Fe2Co4AlSi (P4/nmm)

This crystal was derived from FeCo2Ga (Fm-3m) by making a 2 + 2 superlattice of Ga and Al (001) planes, then replacing Ga by Si.

The geometry is from r2SCAN (VASP, 500 eV cutoff) under symmetry constraints. Values from PBEsol (VASP) and the machine-learned potential SevenNet-l3i5 follow a separate relaxation.

Computing times, on virtual CPUs of a shared Intel Xeon server
Method | k-points | One run
r2SCAN (VASP) | 8×8×3 | 5 min on 16 CPUs
PBEsol (VASP) | 8×8×3 | 3 min on 8 CPUs
SevenNet-l3i5 | n/a | 1.4 s on 1 CPU
One run is the wall time to compute the 16-atom cell from scratch, at fixed geometry with those k-points, plus any analysis of its bands, orbitals and charges, which differs between methods.

The density of states is a broadened average over interpolated bands, and can be 20% or more from the value at the Fermi level itself. The spins were started parallel, and another order may lie lower.

Tetragonal, P4/nmm (No. 129, origin choice 1), with a = 3.975 Å, c = 11.276 Å
Fe 2c (0, 1/2, 0.1258), 2c (1/2, 0, 0.3764)
Co 2a (0, 0, 0), 2b (0, 0, 1/2), 4f (0, 0, 0.2564)
Al 2c (1/2, 0, 0.1268)
Si 2c (0, 1/2, 0.3758)

At 0 K, SevenNet-l3i5 finds it unstable, with imaginary vibration at the zone centre (down to 75i cm⁻¹).

Formation energy (eV/atom): r2SCAN gives −0.448, PBEsol gives −0.389, SevenNet-l3i5 gives −0.410
Spin moment per atom (μB): r2SCAN gives 1.38, PBEsol gives 1.31
Volume per atom (Å³): r2SCAN gives 11.14, PBEsol gives 10.92, SevenNet-l3i5 gives 11.37
Density of states within 0.4 eV of E_F (states/eV per atom): r2SCAN gives 0.20, PBEsol gives 0.85

It has no band gap in r2SCAN.